Computed properties of BiSc3In2N6 (P3m1)

BiSc3In2N6 was derived from YSc3In2N6 (P3m1; itself made from ScN by substitution) by replacing Y by Bi.

How was it computed?
We optimised the atoms and lattice with plane-wave PBEsol in our DFT code, keeping the symmetry. We then ran G0W0@HSE06 (VASP) on the result. For comparison we relaxed it with the machine-learned potential PET-OMat-S.

Computing times, on virtual CPUs of a shared AMD EPYC server
Method | k-points | One run
PBEsol (our DFT code) | 11×11×2 | 54 s on 1 CPU
r2SCAN (VASP) | 11×11×2 | not given
HSE06 (our DFT code) | 10×10×2 | 2 min on 6 CPUs
HSEsol (VASP) | 5×5×1 | not given
G0W0@HSE06 (VASP) | 6×6×1 | not given
evGW0@PBEsol (VASP) | 6×6×1 | not given
PET-OMat-S | n/a | under 1 s on 1 CPU
One run is the wall time to compute the 12-atom cell from scratch, at fixed geometry with those k-points, plus any analysis of its bands, orbitals and charges, which differs between methods. Semilocal runs correct the energies, forces and stresses of HSEsol (VASP) for a coarse k-mesh, and a single run's time leaves them out.

The G0W0@HSE06 k-mesh misses a band edge, which was reached by a step of 0.53 eV along the PBEsol bands. Spin-orbit coupling is left out of the properties listed below, though the crystal holds Bi.

Where are the atoms?
The crystal is trigonal, P3m1 (No. 156), with a = 3.267 Å, c = 16.157 Å. Its sites are N 1c (2/3, 1/3, 0.0727), 1a (0, 0, 0.2402), 1b (1/3, 2/3, 0.4047), 1c (2/3, 1/3, 0.6075), 1a (0, 0, 0.7610), 1b (1/3, 2/3, 0.9183); Sc 1a (0, 0, 0.9957), 1b (1/3, 2/3, 0.6808), 1c (2/3, 1/3, 0.8382); Bi 1a (0, 0, 0.5037); In 1b (1/3, 2/3, 0.1551), 1c (2/3, 1/3, 0.3222).

What is known of its stability?
At 0 K, PET-OMat-S finds a vibration that is very soft or unstable.

What does the calculation predict?
Method | Band gap (eV) | Formation energy (eV/atom) | Volume per atom (Å³) | Bulk modulus (GPa)
PBEsol | 0.52 | −0.809 | 12.45 | n/a
G0W0@HSE06 | 1.61 | n/a | n/a | n/a
PET-OMat-S | n/a | −0.720 | 12.88 | 169

In PBEsol the gap is indirect; the valence edge is mainly N p; the conduction edge is mainly Sc d. The self-consistent evGW0@PBEsol in the program VASP gives a band gap of 1.64 eV. Local-orbital LDA in the program CP2K disagrees on the formation energy, giving −1.046 eV/atom.